Crystal record: MoMn4SiC (Cmc21)

The starting structure is Materials Project mp-1222006.

VASP relaxed the atoms and the lattice in PBE, with PBE PAW potentials (C, Si, Mn_pv, Mo_pv), a 520 eV cutoff, Gaussian smearing of 0.1 eV and 4×4×4 k-points along the computed cell's own vectors. The spins are collinear and spin–orbit coupling is left out, so no moment has an orbital part. An atom's moment is the part within a sphere round it, so the atoms' moments needn't add up to the cell's. In a test, such moments on V to Ni lay typically 0.2 to 0.4 μB from measured ordered moments.

Computing times, on virtual CPUs of a shared Intel Xeon server
Method | k-points | Work | Runs | Total CPU time
PBE (VASP) | 4×4×4 | 1 cell of 28 atoms, relaxed | 5 | 12 h
A total includes any relaxation, mostly from another method's geometry, and further runs for band edges, spin states, other properties or references, whose cells and meshes can differ.

The PBE formation energy is against the pure elements, each relaxed by the same method, and has no fitted corrections. In a test on known compounds, such values lay typically 0.05 eV per atom from measured enthalpies, and over 0.18 in one case of ten. It doesn't show whether the crystal is stable against other compounds.

Net spin moment of the 28-atom cell: PBE gives 9.49 μB
Formation energy: PBE gives −0.215 eV/atom
Volume: PBE gives 11.13 Å³ per atom

In PBE the state given has antiparallel spins that don't cancel, and no gap or one of under 0.1 eV. Its spins started with sizes of 4 μB on Mn. The crystal was relaxed from a start with parallel spins. No other order was tried, so the true one is left open. The relaxation kept the symmetry of the atoms and their starting spins. Any distortions of under 0.02 Å were then averaged out.

The crystal is orthorhombic (Cmc21). Its 28-atom cell in JSON:
{"lattice_angstrom": [[5.0817, -4.0198, 0.0], [5.0817, 4.0198, 0.0], [0.0, 0.0, 7.6263]], "species": ["C", "C", "C", "C", "Si", "Si", "Si", "Si", "Mn", "Mn", "Mn", "Mn", "Mn", "Mn", "Mn", "Mn", "Mn", "Mn", "Mn", "Mn", "Mn", "Mn", "Mn", "Mn", "Mo", "Mo", "Mo", "Mo"], "fractional": [[0.8168, 0.1832, 0.6285], [0.1832, 0.8168, 0.1285], [0.8035, 0.1965, 0.0454], [0.1965, 0.8035, 0.5454], [0.1687, 0.3346, 0.3319], [0.6654, 0.8313, 0.3319], [0.8313, 0.6654, 0.8319], [0.3346, 0.1687, 0.8319], [0.9455, 0.2977, 0.8363], [0.7023, 0.0545, 0.8363], [0.0545, 0.7023, 0.3363], [0.2977, 0.9455, 0.3363], [0.1217, 0.127, 0.0836], [0.873, 0.8783, 0.0836], [0.8783, 0.873, 0.5836], [0.127, 0.1217, 0.5836], [0.5504, 0.4496, 0.8368], [0.4496, 0.5504, 0.3368], [0.8779, 0.1221, 0.3308], [0.1221, 0.8779, 0.8308], [0.8123, 0.4852, 0.1481], [0.5148, 0.1877, 0.1481], [0.1877, 0.5148, 0.6481], [0.4852, 0.8123, 0.6481], [0.8099, 0.4866, 0.5209], [0.5134, 0.1901, 0.5209], [0.1901, 0.5134, 0.0209], [0.4866, 0.8099, 0.0209]]}

Spin moments in μB, in the same order of atoms:
PBE: 0.03 0.03 −0.03 −0.03 −0.01 −0.01 −0.01 −0.01 −1.04 −1.04 −1.04 −1.04 −0.73 −0.73 −0.73 −0.73 2.65 2.65 2.16 2.16 2.12 2.12 2.12 2.12 −0.37 −0.37 −0.37 −0.37